Relaxed structures: Bi4Se3

A uniaxial stress strained Bi4Se3 along [11-20]. Positive strain is tensile. The atoms and the rest of the lattice relaxed, so that the only stress is the imposed one.

Bi4Se3 (R-3m), relaxed in r2SCAN+D3(BJ)-ATM (our DFT code):
{"group": "R-3m", "cell": {"a": 4.272, "c": 40.974}, "sites": [["Bi", "6c", 0, 0, 0.1458], ["Bi", "6c", 0, 0, 0.288], ["Se", "3a", 0, 0, 0], ["Se", "6c", 0, 0, 0.4152]]}

Bi4Se3 (R-3m), -1.2% uniaxial strain along [11-20], relaxed in r2SCAN+D3(BJ) (our DFT code):
{"group": "C2/m", "cell": {"a": 7.417, "b": 4.217, "c": 13.883, "beta": 99.78}, "sites": [["Bi", "4i", 0.1457, 0, 0.4371], ["Bi", "4i", 0.2119, 0.5, 0.1362], ["Se", "2a", 0, 0, 0], ["Se", "4i", 0.0851, 0.5, 0.7536]]}

Bi4Se3 (R-3m), -1.2% uniaxial strain along [11-20], relaxed in rVV10 (our DFT code):
{"group": "C2/m", "cell": {"a": 7.593, "b": 4.312, "c": 13.808, "beta": 100.1}, "sites": [["Bi", "4i", 0.1444, 0, 0.4352], ["Bi", "4i", 0.2127, 0.5, 0.1386], ["Se", "2a", 0, 0, 0], ["Se", "4i", 0.083, 0.5, 0.7482]]}

Bi4Se3 (R-3m), -1.2% uniaxial strain along [11-20], relaxed in vdW-DF3-opt2 (Quantum ESPRESSO):
{"group": "C2/m", "cell": {"a": 7.477, "b": 4.246, "c": 13.608, "beta": 100.07}, "sites": [["Bi", "4i", 0.1443, 0, 0.4347], ["Bi", "4i", 0.2127, 0.5, 0.1383], ["Se", "2a", 0, 0, 0], ["Se", "4i", 0.0827, 0.5, 0.7475]]}

Bi4Se3 (R-3m), -1.2% uniaxial strain along [11-20], relaxed in r2SCAN+D3(BJ)-ATM (our DFT code):
{"group": "C2/m", "cell": {"a": 7.424, "b": 4.22, "c": 13.945, "beta": 99.73}, "sites": [["Bi", "4i", 0.1457, 0, 0.4373], ["Bi", "4i", 0.2117, 0.5, 0.1358], ["Se", "2a", 0, 0, 0], ["Se", "4i", 0.0855, 0.5, 0.7546]]}

Bi4Se3 (R-3m), -1.2% uniaxial strain along [11-20], relaxed in HSE06+D3(BJ) (our DFT code):
{"group": "C2/m", "cell": {"a": 7.323, "b": 4.164, "c": 13.344, "beta": 100.08}, "sites": [["Bi", "4i", 0.1449, 0, 0.4347], ["Bi", "4i", 0.2131, 0.5, 0.1391], ["Se", "2a", 0, 0, 0], ["Se", "4i", 0.0822, 0.5, 0.7463]]}

Bi4Se3 (R-3m), +1.2% uniaxial strain along [11-20], relaxed in r2SCAN+D3(BJ) (our DFT code):
{"group": "C2/m", "cell": {"a": 7.37, "b": 4.319, "c": 13.755, "beta": 100.75}, "sites": [["Bi", "4i", 0.1456, 0, 0.437], ["Bi", "4i", 0.2124, 0.5, 0.1366], ["Se", "2a", 0, 0, 0], ["Se", "4i", 0.084, 0.5, 0.7533]]}

Bi4Se3 (R-3m), +1.2% uniaxial strain along [11-20], relaxed in rVV10 (our DFT code):
{"group": "C2/m", "cell": {"a": 7.526, "b": 4.417, "c": 13.721, "beta": 100.98}, "sites": [["Bi", "4i", 0.1457, 0, 0.4353], ["Bi", "4i", 0.2131, 0.5, 0.1388], ["Se", "2a", 0, 0, 0], ["Se", "4i", 0.0826, 0.5, 0.7482]]}

Bi4Se3 (R-3m), +1.2% uniaxial strain along [11-20], relaxed in vdW-DF3-opt2 (Quantum ESPRESSO):
{"group": "C2/m", "cell": {"a": 7.409, "b": 4.349, "c": 13.522, "beta": 101.0}, "sites": [["Bi", "4i", 0.1454, 0, 0.4347], ["Bi", "4i", 0.213, 0.5, 0.1385], ["Se", "2a", 0, 0, 0], ["Se", "4i", 0.0824, 0.5, 0.7475]]}

Bi4Se3 (R-3m), +1.2% uniaxial strain along [11-20], relaxed in r2SCAN+D3(BJ)-ATM (our DFT code):
{"group": "C2/m", "cell": {"a": 7.373, "b": 4.323, "c": 13.82, "beta": 100.72}, "sites": [["Bi", "4i", 0.1458, 0, 0.4373], ["Bi", "4i", 0.2123, 0.5, 0.1362], ["Se", "2a", 0, 0, 0], ["Se", "4i", 0.0843, 0.5, 0.7543]]}

Bi4Se3 (R-3m), +1.2% uniaxial strain along [11-20], relaxed in HSE06+D3(BJ) (our DFT code):
{"group": "C2/m", "cell": {"a": 7.277, "b": 4.265, "c": 13.237, "beta": 101.02}, "sites": [["Bi", "4i", 0.1449, 0, 0.4347], ["Bi", "4i", 0.2132, 0.5, 0.1393], ["Se", "2a", 0, 0, 0], ["Se", "4i", 0.0819, 0.5, 0.7466]]}

Bi4Se3 (R-3m), +2.4% uniaxial strain along [11-20], relaxed in r2SCAN+D3(BJ) (our DFT code):
{"group": "C2/m", "cell": {"a": 7.338, "b": 4.37, "c": 13.71, "beta": 101.23}, "sites": [["Bi", "4i", 0.1458, 0, 0.4369], ["Bi", "4i", 0.2126, 0.5, 0.1366], ["Se", "2a", 0, 0, 0], ["Se", "4i", 0.0837, 0.5, 0.7535]]}

Bi4Se3 (R-3m), +2.4% uniaxial strain along [11-20], relaxed in rVV10 (our DFT code):
{"group": "C2/m", "cell": {"a": 7.486, "b": 4.469, "c": 13.693, "beta": 101.44}, "sites": [["Bi", "4i", 0.1459, 0, 0.4352], ["Bi", "4i", 0.2134, 0.5, 0.1389], ["Se", "2a", 0, 0, 0], ["Se", "4i", 0.0826, 0.5, 0.7483]]}

Bi4Se3 (R-3m), +2.4% uniaxial strain along [11-20], relaxed in vdW-DF3-opt2 (Quantum ESPRESSO):
{"group": "C2/m", "cell": {"a": 7.367, "b": 4.4, "c": 13.501, "beta": 101.49}, "sites": [["Bi", "4i", 0.1456, 0, 0.4346], ["Bi", "4i", 0.2132, 0.5, 0.1385], ["Se", "2a", 0, 0, 0], ["Se", "4i", 0.0823, 0.5, 0.7477]]}

Bi4Se3 (R-3m), +2.4% uniaxial strain along [11-20], relaxed in r2SCAN+D3(BJ)-ATM (our DFT code):
{"group": "C2/m", "cell": {"a": 7.344, "b": 4.374, "c": 13.768, "beta": 101.2}, "sites": [["Bi", "4i", 0.1459, 0, 0.4372], ["Bi", "4i", 0.2125, 0.5, 0.1362], ["Se", "2a", 0, 0, 0], ["Se", "4i", 0.0839, 0.5, 0.7543]]}

Bi4Se3 (R-3m), +2.4% uniaxial strain along [11-20], relaxed in HSE06+D3(BJ) (our DFT code):
{"group": "C2/m", "cell": {"a": 7.253, "b": 4.316, "c": 13.188, "beta": 101.45}, "sites": [["Bi", "4i", 0.145, 0, 0.4347], ["Bi", "4i", 0.2131, 0.5, 0.1393], ["Se", "2a", 0, 0, 0], ["Se", "4i", 0.0822, 0.5, 0.7468]]}

Bi4Se3 (R-3m), +2.4% uniaxial strain along [11-20], other dimensions held, relaxed in r2SCAN+D3(BJ) (our DFT code):
{"group": "C2/m", "cell": {"a": 7.392, "b": 4.37, "c": 13.817, "beta": 100.27}, "sites": [["Bi", "4i", 0.1473, 0, 0.4378], ["Bi", "4i", 0.2102, 0.5, 0.1356], ["Se", "2a", 0, 0, 0], ["Se", "4i", 0.0887, 0.5, 0.7559]]}

Bi4Se3 (R-3m), +2.4% uniaxial strain along [11-20], other dimensions held, relaxed in rVV10 (our DFT code):
{"group": "C2/m", "cell": {"a": 7.559, "b": 4.469, "c": 13.761, "beta": 100.55}, "sites": [["Bi", "4i", 0.1471, 0, 0.4361], ["Bi", "4i", 0.2116, 0.5, 0.1382], ["Se", "2a", 0, 0, 0], ["Se", "4i", 0.0866, 0.5, 0.7501]]}

Bi4Se3 (R-3m), +2.4% uniaxial strain along [11-20], other dimensions held, relaxed in vdW-DF3-opt2 (Quantum ESPRESSO):
{"group": "C2/m", "cell": {"a": 7.443, "b": 4.4, "c": 13.559, "beta": 100.54}, "sites": [["Bi", "4i", 0.1469, 0, 0.4356], ["Bi", "4i", 0.2113, 0.5, 0.1379], ["Se", "2a", 0, 0, 0], ["Se", "4i", 0.0865, 0.5, 0.7496]]}

Bi4Se3 (R-3m), +2.4% uniaxial strain along [11-20], other dimensions held, relaxed in r2SCAN+D3(BJ)-ATM (our DFT code):
{"group": "C2/m", "cell": {"a": 7.399, "b": 4.374, "c": 13.879, "beta": 100.24}, "sites": [["Bi", "4i", 0.1474, 0, 0.438], ["Bi", "4i", 0.21, 0.5, 0.1352], ["Se", "2a", 0, 0, 0], ["Se", "4i", 0.0891, 0.5, 0.7568]]}

Bi4Se3 (R-3m), +2.4% uniaxial strain along [11-20], other dimensions held, relaxed in HSE06+D3(BJ) (our DFT code):
{"group": "C2/m", "cell": {"a": 7.3, "b": 4.316, "c": 13.292, "beta": 100.55}, "sites": [["Bi", "4i", 0.1465, 0, 0.4354], ["Bi", "4i", 0.2114, 0.5, 0.1385], ["Se", "2a", 0, 0, 0], ["Se", "4i", 0.0861, 0.5, 0.7487]]}
